Relaxed structures: SnGe3Se2Te2

In SnGe3Se2Te2, a fraction x of the Se atoms was replaced by S. Every composition used one cell of 8 atoms with 2 of these sites, and the atoms and the lattice relaxed.

SnGe3S2Te2 (Pm), relaxed in PBE:
{"group": "Pm", "cell": {"a": 6.084, "b": 4.078, "c": 8.525, "beta": 98.06}, "sites": [["Ge", "1a", 0.9719, 0, 0.0554], ["Ge", "1a", 0.993, 0, 0.5132], ["Ge", "1b", 0.5817, 0.5, 0.7543], ["S", "1a", 0.5908, 0, 0.9402], ["S", "1b", 0.9223, 0.5, 0.2306], ["Sn", "1b", 0.4804, 0.5, 0.2097], ["Te", "1a", 0.4949, 0, 0.4694], ["Te", "1b", 0.0491, 0.5, 0.7431]]}
